Relaxed structures: NiP2O6

One point defect at a time was put into NiP2O6: O vacancy; H interstitial. The perfect cell has 27 atoms. Its lattice was held, and the atoms relaxed.

A neutral O vacancy in NiP2O6 (P-31m), 27-atom cell, spin-polarized, not the ground state, relaxed in PBEsol (VASP):
26
Lattice="-2.2419 -3.8831 4.3579 4.4838 0 4.3579 -2.2419 3.8831 4.3579" pbc="T T T"
O -1.423 -2.465 3.123
O 2.775 0.022 3.133
O -1.368 2.414 3.133
Ni -0.002 -0.004 4.356
O -0.803 -1.39 5.501
O 1.391 -2.444 5.614
O -2.812 -0.017 5.614
O 1.658 0.008 5.6
O -0.822 1.439 5.6
O 1.419 2.457 5.593
P -0.068 -2.543 6.524
P -2.169 -1.33 6.524
P 2.23 -1.305 6.54
P -2.245 1.279 6.54
P 2.257 1.293 6.542
P -0.009 2.601 6.542
O 0.798 -1.412 7.488
O -1.622 -0.015 7.488
O 2.833 -0.008 7.478
O 0.842 1.458 7.484
O -1.423 2.449 7.478
Ni 0.01 0.017 8.733
Ni 2.23 3.862 8.698
O 1.441 -2.475 9.956
O -2.864 0.01 9.956
O 1.401 2.427 9.955

A neutral H interstitial in NiP2O6 (P-31m), 27-atom cell, spin-polarized, not the ground state, relaxed in PBEsol (VASP):
28
Lattice="-2.2419 -3.8831 4.3579 4.4838 0 4.3579 -2.2419 3.8831 4.3579" pbc="T T T"
O -1.488 -2.474 3.079
O 2.758 0 3.111
O -1.488 2.474 3.079
Ni -0.017 0 4.382
Ni 4.413 0 4.354
O 1.328 -2.44 5.581
O -0.917 -1.451 5.599
O 1.607 0 5.618
O -0.917 1.451 5.599
O 1.328 2.44 5.581
P -0.067 -2.6 6.534
P 2.151 -1.312 6.522
P 2.151 1.312 6.522
P -0.067 2.6 6.534
P -2.301 -1.354 6.557
P -2.301 1.354 6.557
O -1.786 0 7.419
O -1.475 -2.449 7.494
O 0.754 -1.447 7.469
O 0.754 1.447 7.469
O -1.475 2.449 7.494
O 2.713 0 7.552
Ni -0.181 0 8.668
H 2.109 0 8.882
O 1.598 0 9.823
O 1.34 -2.477 9.976
O -2.898 0 9.958
O 1.34 2.477 9.976
